Relaxed structures: V2O5

Hydrostatic pressure was applied to V2O5. The atoms and the lattice relaxed at each pressure.

V2O5 (P-1), relaxed in r2SCAN (our DFT code):
{"group": "P-1", "cell": {"a": 4.33, "b": 6.52, "c": 6.667, "alpha": 75.26, "beta": 89.82, "gamma": 88.94}, "sites": [["O", "2i", 0.0001, 0.6888, 0.0546], ["O", "2i", 0.0025, 0.6163, 0.6124], ["O", "2i", 0.0039, 0.961, 0.298], ["O", "2i", 0.4674, 0.6876, 0.3179], ["O", "2i", 0.4739, 0.7692, 0.792], ["V", "2i", 0.1036, 0.6895, 0.3167], ["V", "2i", 0.1081, 0.773, 0.7934]]}

V2O5 (P-1), relaxed in PBEsol (our DFT code):
{"group": "P-1", "cell": {"a": 4.294, "b": 6.529, "c": 6.665, "alpha": 75.19, "beta": 89.85, "gamma": 88.91}, "sites": [["O", "2i", 0.0001, 0.3128, 0.9443], ["O", "2i", 0.0007, 0.6162, 0.6117], ["O", "2i", 0.0044, 0.9621, 0.2966], ["O", "2i", 0.4702, 0.6886, 0.3191], ["O", "2i", 0.4753, 0.7674, 0.7921], ["V", "2i", 0.1019, 0.6904, 0.3174], ["V", "2i", 0.1052, 0.7713, 0.7938]]}

V2O5 (P-1), relaxed in optB86b-vdW (VASP):
{"group": "P-1", "cell": {"a": 4.206, "b": 6.547, "c": 6.769, "alpha": 74.98, "beta": 89.96, "gamma": 88.92}, "sites": [["O", "2i", 0.0001, 0.0326, 0.7049], ["O", "2i", 0.0014, 0.3832, 0.3907], ["O", "2i", 0.0032, 0.3167, 0.9399], ["O", "2i", 0.4818, 0.6923, 0.3205], ["O", "2i", 0.4871, 0.7557, 0.7977], ["V", "2i", 0.0989, 0.6927, 0.3181], ["V", "2i", 0.1027, 0.764, 0.7977]]}

V2O5 (P-1), relaxed in HSE06 (our DFT code) (doubtful: it relaxed to a cell whose proportions differ from the given one's by over 8%):
{"group": "P-1", "cell": {"a": 4.786, "b": 6.487, "c": 6.576, "alpha": 75.57, "beta": 89.23, "gamma": 89.26}, "sites": [["O", "2i", 0.0075, 0.6953, 0.0473], ["O", "2i", 0.0123, 0.6148, 0.6162], ["O", "2i", 0.0181, 0.9543, 0.3009], ["O", "2i", 0.4303, 0.6784, 0.3117], ["O", "2i", 0.435, 0.7954, 0.7807], ["V", "2i", 0.1069, 0.6845, 0.3142], ["V", "2i", 0.1096, 0.7857, 0.7869]]}

V2O5 (P-1), relaxed in HISS (our DFT code) (doubtful: it relaxed to a cell whose proportions differ from the given one's by over 8%):
{"group": "P-1", "cell": {"a": 4.662, "b": 6.459, "c": 6.567, "alpha": 75.47, "beta": 89.23, "gamma": 89.1}, "sites": [["O", "2i", 0.0077, 0.6956, 0.0476], ["O", "2i", 0.0118, 0.6148, 0.6159], ["O", "2i", 0.0136, 0.9541, 0.3011], ["O", "2i", 0.4353, 0.6784, 0.3125], ["O", "2i", 0.4419, 0.7909, 0.7818], ["V", "2i", 0.1067, 0.684, 0.3143], ["V", "2i", 0.1109, 0.7847, 0.7875]]}

V2O5 (P-1), at 3 GPa, relaxed in r2SCAN (our DFT code) (doubtful: two programs disagree under PBEsol):
{"group": "P-1", "cell": {"a": 3.531, "b": 4.123, "c": 6.027, "alpha": 89.52, "beta": 72.97, "gamma": 89.99}, "sites": [["O", "1d", 0.5, 0, 0], ["O", "2i", 0.1813, 0.9997, 0.6375], ["O", "2i", 0.3528, 0.5102, 0.2943], ["V", "2i", 0.3517, 0.893, 0.2963]]}

V2O5 (P-1), at 3 GPa, relaxed in PBEsol (our DFT code) (doubtful: two programs disagree under PBEsol):
{"group": "P-1", "cell": {"a": 3.531, "b": 4.058, "c": 6.04, "alpha": 89.37, "beta": 73.01, "gamma": 90.0}, "sites": [["O", "1d", 0.5, 0, 0], ["O", "2i", 0.1814, 0.9996, 0.6372], ["O", "2i", 0.3523, 0.505, 0.2954], ["V", "2i", 0.3517, 0.8959, 0.2966]]}

V2O5 (started in P-1), at 3 GPa, relaxed in HSE06 (our DFT code):
{"group": "C2/m", "cell": {"a": 11.321, "b": 3.525, "c": 4.334, "beta": 90.25}, "sites": [["O", "2b", 0, 0.5, 0], ["O", "4i", 0.1448, 0.5, 0.5299], ["O", "4i", 0.1813, 0, 0.9958], ["V", "4i", 0.1484, 0.5, 0.8882]]}

V2O5 (P-1), at 3 GPa, relaxed in HISS (our DFT code):
{"group": "P-1", "cell": {"a": 3.523, "b": 4.263, "c": 5.904, "alpha": 90.1, "beta": 107.36, "gamma": 90.0}, "sites": [["O", "1d", 0.5, 0, 0], ["O", "2i", 0.1815, 0.9947, 0.3629], ["O", "2i", 0.3541, 0.4721, 0.7082], ["V", "2i", 0.3512, 0.1113, 0.7026]]}

V2O5 (P-1), at 3 GPa, relaxed in LDA (SIESTA):
{"group": "P-1", "cell": {"a": 3.521, "b": 3.87, "c": 6.058, "alpha": 89.09, "beta": 73.11, "gamma": 89.99}, "sites": [["O", "1d", 0.5, 0, 0], ["O", "2i", 0.1816, 0.9976, 0.6369], ["O", "2i", 0.3502, 0.4891, 0.2995], ["V", "2i", 0.3518, 0.9029, 0.2964]]}

V2O5 (P-1), at 6 GPa, relaxed in r2SCAN (our DFT code) (doubtful: two programs disagree under PBEsol):
{"group": "P-1", "cell": {"a": 3.99, "b": 6.032, "c": 7.041, "alpha": 106.96, "beta": 90.01, "gamma": 90.57}, "sites": [["O", "2i", 0.0001, 0.0002, 0.2502], ["O", "2i", 0.0018, 0.6377, 0.9095], ["O", "2i", 0.0019, 0.638, 0.4095], ["O", "2i", 0.4998, 0.7044, 0.176], ["O", "2i", 0.4998, 0.7037, 0.6759], ["V", "2i", 0.1037, 0.2963, 0.324], ["V", "2i", 0.1038, 0.2959, 0.824]]}

V2O5 (P-1), at 6 GPa, relaxed in PBEsol (our DFT code) (doubtful: two programs disagree under PBEsol):
{"group": "P-1", "cell": {"a": 3.933, "b": 6.041, "c": 7.043, "alpha": 106.95, "beta": 90.01, "gamma": 90.7}, "sites": [["O", "2i", 0.0002, 0, 0.2501], ["O", "2i", 0.0018, 0.6375, 0.4094], ["O", "2i", 0.0019, 0.6376, 0.9094], ["O", "2i", 0.4947, 0.7033, 0.1758], ["O", "2i", 0.4948, 0.7032, 0.6757], ["V", "2i", 0.1008, 0.2964, 0.3241], ["V", "2i", 0.1008, 0.2964, 0.824]]}

V2O5 (P-1), at 6 GPa, relaxed in HSE06 (our DFT code):
{"group": "P-1", "cell": {"a": 4.121, "b": 5.947, "c": 7.023, "alpha": 107.17, "beta": 90.01, "gamma": 90.18}, "sites": [["O", "2i", 0.0001, 0, 0.7499], ["O", "2i", 0.0009, 0.3621, 0.5905], ["O", "2i", 0.001, 0.3621, 0.0905], ["O", "2i", 0.4866, 0.2928, 0.8232], ["O", "2i", 0.4869, 0.2926, 0.3231], ["V", "2i", 0.1092, 0.2968, 0.8242], ["V", "2i", 0.1095, 0.2968, 0.3242]]}

V2O5 (P-1), at 6 GPa, relaxed in HISS (our DFT code):
{"group": "P-1", "cell": {"a": 4.077, "b": 5.92, "c": 7.017, "alpha": 107.25, "beta": 90.01, "gamma": 90.24}, "sites": [["O", "2i", 0.0001, 0, 0.2498], ["O", "2i", 0.002, 0.3625, 0.0906], ["O", "2i", 0.0021, 0.3623, 0.5905], ["O", "2i", 0.4865, 0.2942, 0.8234], ["O", "2i", 0.4866, 0.2943, 0.3235], ["V", "2i", 0.1088, 0.2973, 0.3242], ["V", "2i", 0.1088, 0.2974, 0.8243]]}

V2O5 (P-1), at 6 GPa, relaxed in LDA (SIESTA):
{"group": "P-1", "cell": {"a": 3.817, "b": 6.038, "c": 7.02, "alpha": 73.11, "beta": 89.99, "gamma": 89.09}, "sites": [["O", "2i", 0.0001, 0, 0.7501], ["O", "2i", 0.003, 0.3626, 0.9093], ["O", "2i", 0.0031, 0.3625, 0.4093], ["O", "2i", 0.4838, 0.3, 0.6749], ["O", "2i", 0.4839, 0.3001, 0.175], ["V", "2i", 0.0963, 0.7035, 0.8242], ["V", "2i", 0.0963, 0.7035, 0.3243]]}

V2O5 (P-1), at 12 GPa, relaxed in r2SCAN (our DFT code):
{"group": "P-1", "cell": {"a": 3.856, "b": 6.005, "c": 7.002, "alpha": 106.94, "beta": 90.0, "gamma": 90.69}, "sites": [["O", "2i", 0.0005, 0.9997, 0.25], ["O", "2i", 0.003, 0.6384, 0.4095], ["O", "2i", 0.0035, 0.6391, 0.9098], ["O", "2i", 0.4877, 0.702, 0.6756], ["O", "2i", 0.4881, 0.7023, 0.1755], ["V", "2i", 0.1014, 0.2962, 0.824], ["V", "2i", 0.1015, 0.296, 0.324]]}

V2O5 (P-1), at 12 GPa, relaxed in PBEsol (our DFT code):
{"group": "P-1", "cell": {"a": 3.814, "b": 6.006, "c": 7.001, "alpha": 73.05, "beta": 90.0, "gamma": 89.24}, "sites": [["O", "2i", 0.0001, 0, 0.7499], ["O", "2i", 0.0033, 0.3613, 0.4097], ["O", "2i", 0.0033, 0.3612, 0.9097], ["O", "2i", 0.4837, 0.2982, 0.1754], ["O", "2i", 0.4837, 0.2982, 0.6754], ["V", "2i", 0.0986, 0.7034, 0.8241], ["V", "2i", 0.0986, 0.7034, 0.3242]]}

V2O5 (P-1), at 12 GPa, relaxed in optB86b-vdW (VASP):
{"group": "P-1", "cell": {"a": 3.833, "b": 6.06, "c": 7.04, "alpha": 73.12, "beta": 89.99, "gamma": 89.23}, "sites": [["O", "2i", 0.0002, 0.0001, 0.7501], ["O", "2i", 0.0041, 0.3617, 0.9096], ["O", "2i", 0.0041, 0.3616, 0.4096], ["O", "2i", 0.4802, 0.2984, 0.6754], ["O", "2i", 0.4802, 0.2983, 0.1754], ["V", "2i", 0.0979, 0.7038, 0.8241], ["V", "2i", 0.098, 0.7037, 0.3241]]}

V2O5 (P-1), at 12 GPa, relaxed in HISS (our DFT code):
{"group": "P-1", "cell": {"a": 3.892, "b": 5.916, "c": 6.973, "alpha": 107.14, "beta": 90.0, "gamma": 90.44}, "sites": [["O", "2i", 0.0001, 0.9999, 0.7499], ["O", "2i", 0.0005, 0.6385, 0.9096], ["O", "2i", 0.0011, 0.6386, 0.4097], ["O", "2i", 0.4981, 0.7037, 0.6759], ["O", "2i", 0.4985, 0.7034, 0.1759], ["V", "2i", 0.1046, 0.2971, 0.8242], ["V", "2i", 0.1049, 0.2971, 0.3243]]}

V2O5 (P-1), at 12 GPa, relaxed in LDA (SIESTA):
{"group": "P-1", "cell": {"a": 3.744, "b": 5.991, "c": 6.981, "alpha": 106.94, "beta": 90.01, "gamma": 90.86}, "sites": [["O", "2i", 0, 0, 0.7498], ["O", "2i", 0.0042, 0.639, 0.9098], ["O", "2i", 0.0047, 0.639, 0.4098], ["O", "2i", 0.4766, 0.6986, 0.6746], ["O", "2i", 0.4766, 0.6987, 0.1747], ["V", "2i", 0.0952, 0.297, 0.8242], ["V", "2i", 0.0954, 0.297, 0.3243]]}
